Relaxed structures: ReSTe

In ReSTe, every Re atom was replaced by Ta or W. Each began in the structure of ReSTe, and the atoms and the lattice relaxed within its symmetry.

TaSTe (P-6m2), relaxed in PBE+D3(BJ) (VASP):
{"group": "P-6m2", "cell": {"a": 3.375, "c": 13.077}, "sites": [["S", "2g", 0, 0, 0.1179], ["Ta", "1b", 0, 0, 0.5], ["Ta", "1c", "1/3", "2/3", 0], ["Te", "2h", "1/3", "2/3", 0.3465]]}

TaSTe (P-6m2), held on the lattice of ReSTe, relaxed in PBE+D3(BJ) (VASP):
{"group": "P-6m2", "cell": {"a": 3.307, "c": 12.739}, "sites": [["S", "2g", 0, 0, 0.122], ["Ta", "1b", 0, 0, 0.5], ["Ta", "1c", "1/3", "2/3", 0], ["Te", "2h", "1/3", "2/3", 0.3399]]}
